Computed properties of Zr4C2SbP (P-6m2)

This crystal was derived from Sc4C2SbP (P-6m2) by replacing Sc by Zr.

r2SCAN: meta-GGA DFT (our DFT code), gave the structure
HSE06: hybrid DFT (our DFT code), relaxed for itself
PBEsol: plane-wave DFT (our DFT code), relaxed for itself

Computing times, on virtual CPUs of a shared AMD EPYC server
Method | k-points | One run
r2SCAN (our DFT code) | 13×13×3 | 57 s on 1 CPU
PBEsol (our DFT code) | 13×13×3 | 26 s on 1 CPU
r2SCAN+rVV10 (our DFT code) | 13×13×3 | 30 s on 1 CPU
r2SCAN-L (VASP) | 13×13×3 | not given
HISS (our DFT code) | 11×11×3 | 43 s on 6 CPUs
HSE06 (our DFT code) | 11×11×3 | 34 s on 6 CPUs
One run is the wall time to compute the 8-atom cell from scratch, at fixed geometry with those k-points, plus any analysis of its bands, orbitals and charges, which differs between methods.

The formation energy's elemental references include diamond-cubic C and orthorhombic P. The resistivity is only the part that phonons cause in a perfect, ordered crystal, by the Boltzmann equation with harmonic phonons and no thermal expansion. In tests, half of 74 compounds measured 1.1 to 2 times r2SCAN's value, or 1.2 to 2.1 times PBEsol's, in part from their defects. A quarter measured more, carbides often several times as much, and a few about a third less than was computed. With a mean free path under about 3 nm a real metal's resistivity begins to saturate. That is left out, and may be why PBEsol puts titanium's and vanadium's about 25% high. Vanadium's is 60% high in r2SCAN, which makes its coupling too strong. The mean over directions is the inverse of the mean conductivity, and is near a polycrystal's value. HSE06 tends to make a metal's bands too wide and its moments too large, so a GGA is often nearer to measurement.

Hexagonal, P-6m2 (No. 187), with a = 3.450 Å, c = 13.122 Å
C 2h (1/3, 2/3, 0.2667)
P 1b (0, 0, 1/2)
Zr 2i (2/3, 1/3, 0.3647), 2g (0, 0, 0.1738)
Sb 1e (2/3, 1/3, 0)

At 0 K, r2SCAN finds no imaginary vibration in a supercell of 256 atoms.

Formation energy (eV/atom): r2SCAN gives −1.110, HSE06 gives −1.106, PBEsol gives −1.045
Volume per atom (Å³): r2SCAN gives 16.91, HSE06 gives 16.65, PBEsol gives 16.40
Resistivity from phonons at 300 K (mean over directions), in μΩ cm: r2SCAN gives 93.4, PBEsol gives 72.7
Bulk modulus (GPa): PBEsol gives 161

It has no band gap in r2SCAN, and the states at the Fermi level are mainly Zr d and Sb p. It has none in HISS or HSE06 either.